Crystal record: Mn2OSe (Fdd2)

This crystal was derived from Zn2OSe (I-42d) by replacing Zn by Mn.

Our DFT code relaxed the cell in r2SCAN, with our DFT code's soft PAW datasets, plane waves to 500 eV, Gaussian smearing of 0.1 eV. That geometry also served for the hybrid HSE06 (our DFT code). A copy was also relaxed with PBEsol (our DFT code).

Computing times, on virtual CPUs of a shared Intel Xeon server
Method | k-points | One run
r2SCAN (our DFT code) | 14×14×14 | 6 min on 16 CPUs
r2SCAN (VASP) | 14×14×14 | not given
PBEsol (our DFT code) | 14×14×14 | 9 min on 16 CPUs
r2SCAN+rVV10 (our DFT code) | 14×14×14 | 3.3 min on 12 CPUs
HSE06 (our DFT code) | 8×8×8 | 2.9 min on 16 CPUs
r2SCAN50 (our DFT code) | 8×8×8 | 7.5 min on 16 CPUs
PBEsol+DMFT (w2dynamics) | 8×8×8 | not given
One run is the wall time to compute the 8-atom cell from scratch, at fixed geometry with those k-points, plus any analysis of its bands, orbitals and charges, which differs between methods. DMFT's k-points and times are for primitive cells, which can have fewer atoms, and one run covers its bands and all the iterations of its loop.

The formation energy's elemental references include antiferromagnetic fcc Mn. Bulk Mn2OSe was computed with one antiparallel order, which can lower its symmetry. At its relaxed geometry under PBEsol, the parallel order ends about 530 meV per magnetic atom higher, and no other order was tried. The k-mesh alone changes the proportions of a cell here by 5.9%, so axial ratios and single lattice constants are uncertain by about that much.

The crystal is orthorhombic (Fdd2). Its primitive cell in extended XYZ format, in Å:
8
Lattice="-2.5463 2.5464 5.3097 2.5464 -2.5463 5.3097 2.5866 2.5866 -5.3096" pbc="T T T"
O 0.02 2.566 2.667
O 2.587 2.587 -5.297
Mn 1.319 1.751 3.991
Mn 1.731 -1.247 6.645
Mn 1.267 0.836 -1.319
Mn 0.856 3.834 1.336
Se 2.566 0.02 2.626
Se 2.587 2.587 -0.029

Property | r2SCAN | HSE06 | PBEsol
Band gap (eV) | 1.69 | 2.39 | 0.84
Formation energy (eV/atom) | −1.418 | n/a | −0.852
Volume per atom (Å³) | 17.49 | n/a | 15.89
Harmonic-mean electron mass (m_e) | 0.363 | n/a | n/a

In r2SCAN the gap is indirect; the valence edge is mainly Se p and Mn d. r2SCAN50 typically makes a semiconductor's gap 2.2 eV too wide. The hybrid r2SCAN50 in our DFT code disagrees on the band gap, giving 5.05 eV. The machine-learned potential MACE-MPA-0 has no result, as it relaxes the parent to another structure. Dynamical mean-field theory (PBEsol+DMFT in w2dynamics; U = 6.8 eV and J = 0.76 eV on Mn d; a static U of 8 eV on O p and 3 eV on Se p) describes the paramagnet at 600 K. Such results depend on U and J, and a gap is typically 0.6 eV off. The paramagnet is an insulator, whose gap is set by a wide band with few states. It has a gap of about 2.0 eV and unscreened d moments of up to 4.8 μB.